Relaxed structures: NaMgF3

One point defect at a time was put into NaMgF3: F vacancy (3-fold site); F vacancy (4-fold site); O interstitial. The perfect cell has 40 atoms. Its lattice was held, and the atoms relaxed.

NaMgF3 (Pnma), relaxed in r2SCAN+D4:
{"group": "Pnma", "cell": {"a": 5.473, "b": 7.607, "c": 5.307}, "sites": [["F", "4c", 0.0311, 0.75, 0.5955], ["F", "8d", 0.2035, 0.55, 0.2005], ["Mg", "4b", 0, 0, 0.5], ["Na", "4c", 0.0525, 0.25, 0.986]]}

A neutral F vacancy (3-fold site) in NaMgF3 (Pnma), 40-atom cell, spin-polarized, relaxed in r2SCAN:
39
Lattice="-5.483 0 -5.3188 5.483 0 -5.3188 0 -7.6222 -5.3188" pbc="T T T"
F -0.171 -5.717 -13.813
Mg 0.001 -7.62 -13.303
F 1.629 -7.268 -12.239
F -1.124 -7.253 -11.716
F -1.122 -4.203 -11.711
Na 0.235 -5.77 -10.665
Mg 2.742 -7.62 -10.645
Mg -2.74 -3.809 -10.634
Mg 2.736 -3.807 -10.632
Na -0.278 -1.917 -10.565
F -2.9 -5.719 -10.141
F 2.553 -5.715 -10.141
F 1.117 -0.377 -9.575
F 1.133 -3.419 -9.54
F -1.605 -3.418 -9.063
F -1.621 -0.365 -9.057
F 3.861 -3.432 -9.045
F -0.168 -5.715 -8.461
Na -3.005 -1.861 -8.063
Mg -5.48 -3.814 -7.977
Mg -0.004 -3.804 -7.969
Na 2.454 -1.902 -8.05
Na -2.441 -5.761 -7.919
Na 3.025 -5.705 -7.908
F 0.161 -1.901 -7.469
F 1.629 -7.247 -6.917
F 1.617 -4.19 -6.898
F -1.115 -7.243 -6.388
F -1.125 -4.19 -6.383
F -2.566 -1.902 -5.819
F 2.914 -1.905 -5.823
Na 0.291 -5.713 -5.399
Mg -2.744 -0.001 -5.323
Na -0.286 -1.907 -5.243
F 1.119 -3.43 -4.251
F 1.113 -0.368 -4.255
F -1.623 -0.364 -3.728
Mg 0.003 -0.002 -2.654
F 0.166 -1.905 -2.162

A neutral F vacancy (3-fold site) in NaMgF3 (Pnma), 40-atom cell, spin-polarized, relaxed in PBEsol:
39
Lattice="-5.5053 0 -5.3568 5.5053 0 -5.3568 0 -7.6692 -5.3568" pbc="T T T"
F -0.174 -5.75 -13.905
Mg 0.001 -7.664 -13.398
F 1.631 -7.317 -12.32
F -1.132 -7.307 -11.804
F -1.128 -4.219 -11.801
Mg 2.753 -7.665 -10.72
Na 0.214 -5.802 -10.73
Mg -2.751 -3.833 -10.71
Mg 2.752 -3.829 -10.699
Na -0.262 -1.927 -10.645
F -2.908 -5.755 -10.227
F 2.567 -5.747 -10.225
F 1.14 -3.452 -9.607
F 1.127 -0.371 -9.636
F -1.608 -3.451 -9.134
F 3.878 -3.453 -9.112
F -1.624 -0.359 -9.127
F -0.164 -5.752 -8.506
Na -2.994 -1.877 -8.114
Na 2.48 -1.908 -8.097
Na -2.465 -5.8 -7.985
Na 3.014 -5.744 -7.968
Mg -0.005 -3.828 -8.027
F 0.159 -1.912 -7.537
F 1.632 -7.3 -6.958
F 1.618 -4.207 -6.941
F -1.123 -7.299 -6.439
F -1.14 -4.208 -6.437
F -2.58 -1.916 -5.851
F 2.921 -1.916 -5.852
Na 0.273 -5.749 -5.434
Mg -2.755 -0.003 -5.36
Na -0.263 -1.913 -5.293
F 1.126 -3.461 -4.275
F 1.123 -0.362 -4.278
F -1.623 -0.358 -3.761
Mg -0.006 -3.835 -2.684
Mg 0.005 -0.006 -2.671
F 0.171 -1.921 -2.184

A neutral F vacancy (4-fold site) in NaMgF3 (Pnma), 40-atom cell, spin-polarized, relaxed in r2SCAN:
39
Lattice="-5.483 0 -5.3188 5.483 0 -5.3188 0 -7.6222 -5.3188" pbc="T T T"
F -0.192 -5.717 -13.791
Mg 0.003 -7.621 -13.299
F 1.621 -7.245 -12.223
F -1.108 -7.264 -11.703
F -1.108 -4.169 -11.703
Na 0.282 -5.717 -10.71
Mg -2.737 -7.621 -10.64
Mg -2.737 -3.812 -10.64
Na -0.284 -1.909 -10.57
F 2.582 -5.717 -10.143
F 1.12 -3.431 -9.568
F 1.119 -0.369 -9.574
F 3.863 -3.432 -9.052
F -1.62 -0.379 -9.052
F -1.621 -3.426 -9.047
F -0.15 -5.717 -8.468
Mg -5.48 -3.812 -7.98
Mg 0.003 -3.808 -7.98
Na -3.023 -1.903 -8.049
Na 2.46 -1.909 -8.049
Na -2.442 -5.717 -7.862
Na 3.016 -5.717 -7.913
F 0.175 -1.905 -7.479
F 1.628 -7.251 -6.911
F -3.862 -4.188 -6.904
F 1.628 -4.182 -6.911
F -1.126 -7.251 -6.395
F -1.126 -4.183 -6.395
F -2.575 -1.905 -5.822
F 2.908 -1.906 -5.822
Na 0.217 -5.717 -5.388
Mg -2.745 -3.805 -5.318
Na -0.284 -1.902 -5.251
Mg 2.738 -0.006 -5.318
F 1.119 -3.442 -4.255
F 1.12 -0.38 -4.249
F -1.621 -0.386 -3.728
Mg 0.003 -0.003 -2.661
F 0.175 -1.906 -2.16

A neutral F vacancy (4-fold site) in NaMgF3 (Pnma), 40-atom cell, spin-polarized, relaxed in PBEsol:
39
Lattice="-5.5053 0 -5.3568 5.5053 0 -5.3568 0 -7.6692 -5.3568" pbc="T T T"
F -0.189 -5.752 -13.88
Mg 0.004 -7.668 -13.393
F 1.619 -7.294 -12.3
F -1.121 -7.314 -11.793
F -1.121 -4.19 -11.793
Na 0.262 -5.752 -10.781
Mg 2.75 -3.833 -10.712
Na -0.262 -1.918 -10.652
F 2.596 -5.752 -10.22
F 1.134 -3.456 -9.626
F 1.132 -0.362 -9.634
F -1.622 -3.454 -9.122
F 3.887 -3.459 -9.125
F -1.619 -0.376 -9.125
F -0.151 -5.752 -8.524
Na -3.017 -1.916 -8.104
Na 2.488 -1.918 -8.104
Na 3.011 -5.752 -7.972
Mg -5.502 -3.836 -8.036
Mg 0.002 -3.833 -8.038
Na -2.476 -5.752 -7.931
F 0.174 -1.917 -7.541
F 1.627 -7.299 -6.948
F -3.886 -4.21 -6.943
F 1.627 -4.205 -6.948
F -1.137 -7.299 -6.45
F -1.137 -4.205 -6.45
F -2.586 -1.924 -5.86
F 2.919 -1.911 -5.86
Na 0.195 -5.752 -5.419
Mg 2.757 -3.818 -5.364
Mg -2.748 -0.017 -5.364
Mg 2.75 -0.002 -5.355
Na -0.262 -1.916 -5.295
F 1.132 -3.472 -4.277
F 1.134 -0.378 -4.269
F -1.622 -0.381 -3.765
Mg 0.002 -0.002 -2.681
F 0.174 -1.918 -2.184

A neutral O interstitial in NaMgF3 (Pnma), 40-atom cell, relaxed in r2SCAN:
41
Lattice="-5.483 0 -5.3188 5.483 0 -5.3188 0 -7.6222 -5.3188" pbc="T T T"
O 0.235 -5.699 -13.615
F 1.698 -7.298 -12.207
F -1.076 -7.264 -11.701
F -1.076 -4.134 -11.701
Na 0.264 -5.699 -10.707
Mg 2.796 -7.605 -10.598
Mg -2.69 -3.766 -10.62
Na -0.246 -1.886 -10.538
F -2.82 -5.699 -10.186
F 2.462 -5.699 -10.14
F 1.183 -0.419 -9.551
F 1.163 -3.395 -9.541
F 4.682 -5.699 -9.34
F -1.575 -3.435 -9.034
F 3.912 -3.323 -9.007
F -1.571 -0.453 -9.007
F -0.102 -5.699 -8.432
Mg 0.036 -7.611 -7.973
Mg 0.036 -3.787 -7.973
Na -2.977 -1.918 -8.016
Na 2.506 -1.858 -8.016
Na -2.462 -5.699 -7.914
Na 3 -5.699 -7.852
Mg -5.414 -3.704 -7.942
Mg 0.069 -0.072 -7.942
F 0.228 -1.927 -7.419
F 1.676 -7.242 -6.902
F 1.676 -4.156 -6.902
F -3.785 -4.1 -6.888
F -1.076 -7.223 -6.377
F -1.076 -4.175 -6.377
F -2.507 -1.894 -5.808
F 2.976 -1.881 -5.808
Na 0.5 -5.699 -5.698
Mg -2.687 -3.793 -5.279
Mg -2.69 -0.01 -5.302
Na -0.246 -1.89 -5.22
F 1.183 -3.357 -4.233
F 1.163 -0.381 -4.222
F -1.575 -0.34 -3.715
F 0.228 -1.849 -2.1

A neutral O interstitial in NaMgF3 (Pnma), 40-atom cell, relaxed in PBEsol:
41
Lattice="-5.5053 0 -5.3568 5.5053 0 -5.3568 0 -7.6692 -5.3568" pbc="T T T"
O 0.227 -5.734 -13.711
F 1.697 -7.344 -12.287
F -1.088 -7.314 -11.794
F -1.088 -4.154 -11.794
Na 0.252 -5.734 -10.782
Mg 2.81 -7.654 -10.675
Mg -2.7 -3.789 -10.695
Na -0.226 -1.899 -10.62
F -2.831 -5.734 -10.265
F 2.482 -5.734 -10.225
F 1.178 -3.425 -9.599
F 1.198 -0.42 -9.61
F 4.682 -5.734 -9.386
F -1.573 -3.465 -9.107
F 3.937 -3.34 -9.084
F -1.568 -0.46 -9.084
F -0.093 -5.734 -8.485
Na -2.969 -1.933 -8.07
Na 2.537 -1.866 -8.07
Mg 0.037 -7.659 -8.03
Na -2.49 -5.734 -7.977
Mg 0.037 -3.81 -8.03
Mg -5.436 -3.729 -8.001
Mg 0.069 -0.07 -8.001
Na 2.974 -5.734 -7.909
F 0.229 -1.938 -7.481
F 1.671 -7.289 -6.936
F 1.671 -4.179 -6.936
F -3.808 -4.125 -6.93
F -1.086 -7.273 -6.432
F -1.086 -4.195 -6.432
F -2.519 -1.905 -5.844
F 2.986 -1.894 -5.844
Na 0.484 -5.734 -5.726
Mg -2.696 -3.815 -5.318
Na -0.226 -1.9 -5.263
Mg -2.7 -0.01 -5.339
F 1.198 -3.379 -4.253
F 1.178 -0.374 -4.243
F -1.573 -0.334 -3.751
F 0.229 -1.861 -2.125

A neutral O interstitial in NaMgF3 (Pnma), 40-atom cell, relaxed in r2SCAN+D4:
41
Lattice="-5.473 0 -5.3071 5.473 0 -5.3071 0 -7.6068 -5.3071" pbc="T T T"
O 0.236 -5.688 -13.588
F 1.697 -7.281 -12.182
F -1.073 -7.248 -11.674
F -1.073 -4.128 -11.674
Na 0.263 -5.688 -10.683
Mg 2.791 -7.589 -10.574
Mg -2.685 -3.758 -10.597
Na -0.248 -1.882 -10.515
F -2.814 -5.688 -10.162
F 2.454 -5.688 -10.113
F 1.16 -3.385 -9.522
F 1.179 -0.419 -9.533
F 4.671 -5.688 -9.324
F -1.574 -3.426 -9.012
F 3.904 -3.316 -8.985
F -1.569 -0.453 -8.985
F -0.103 -5.688 -8.417
Mg 0.036 -7.596 -7.956
Mg 0.036 -3.779 -7.956
Na -2.973 -1.914 -7.999
Na 2.5 -1.854 -7.999
Na -2.456 -5.688 -7.896
Mg -5.404 -3.696 -7.925
Mg 0.069 -0.072 -7.925
Na 3 -5.688 -7.832
F 0.228 -1.923 -7.4
F 1.675 -7.226 -6.889
F -3.776 -4.094 -6.875
F 1.675 -4.149 -6.889
F -1.072 -7.206 -6.362
F -1.072 -4.169 -6.362
F -2.501 -1.891 -5.797
F 2.972 -1.877 -5.797
Na 0.503 -5.688 -5.684
Mg -2.682 -3.786 -5.267
Mg -2.685 -0.011 -5.29
Na -0.248 -1.886 -5.208
F 1.179 -3.349 -4.226
F 1.16 -0.384 -4.215
F -1.574 -0.342 -3.705
F 0.228 -1.845 -2.093
